HfZr2Cr (Pmmm)

The starting structure is that of HfZr (P-6m2), with 1/2 of the Hf replaced by Cr in one ordered arrangement.

How was it computed?
We optimised the atoms and lattice with plane-wave PBEsol in VASP, keeping the symmetry. For comparison we relaxed it with the machine-learned potential MACE-MPA-0.

Computing times, on virtual CPUs of a shared server
Method | k-points | One run
PBEsol (VASP) | 12×8×8 | 5.3 min on 2 CPUs
MACE-MPA-0 | n/a | under 1 s on 1 CPU
One run is the wall time to compute the 4-atom cell from scratch, at fixed geometry with those k-points, plus any analysis of its bands, orbitals and charges, which differs between methods.

A machine-learned potential finds that this structure, once disturbed, distorts and gains at least 10 meV per atom. The density of states is a broadened average over interpolated bands, and can be 20% or more from the value at the Fermi level itself. The Fermi velocity is from interpolated bands, which at times puts it 10 to 20% too low. Bulk HfZr2Cr was computed with parallel spins. At its relaxed geometry under PBEsol, the lower of two antiparallel starts ends within 15 meV per magnetic atom, so the true order is left open.

Where are the atoms?
The crystal is orthorhombic (Pmmm). Its primitive cell in fractional coordinates:
a, b, c = 3.298, 4.877, 4.778 Å; α, β, γ = 90°, 90°, 90°
Cr 0 0.5 0.5833
Zr 0 0 0.0833
Zr 0.5 0 0.5833
Hf 0.5 0.5 0.0833

What does the calculation predict?
Formation energy (eV/atom): PBEsol gives 0.268, MACE-MPA-0 gives 0.257
Spin moment per atom (μB): PBEsol gives 0.44
Volume per atom (Å³): PBEsol gives 19.22, MACE-MPA-0 gives 20.66
Bulk modulus (GPa): MACE-MPA-0 gives 83
Density of states at E_F (states/eV per atom): PBEsol gives 1.48
Mean Fermi velocity (10⁵ m/s): PBEsol gives 3.2

It has no band gap in PBEsol, and the states at the Fermi level are mainly Zr d and Cr d.

What is known of its stability?
At 0 K, MACE-MPA-0 finds it unstable, with imaginary vibration at the zone centre (down to 34i cm⁻¹). In PBEsol it is unstable against its elements.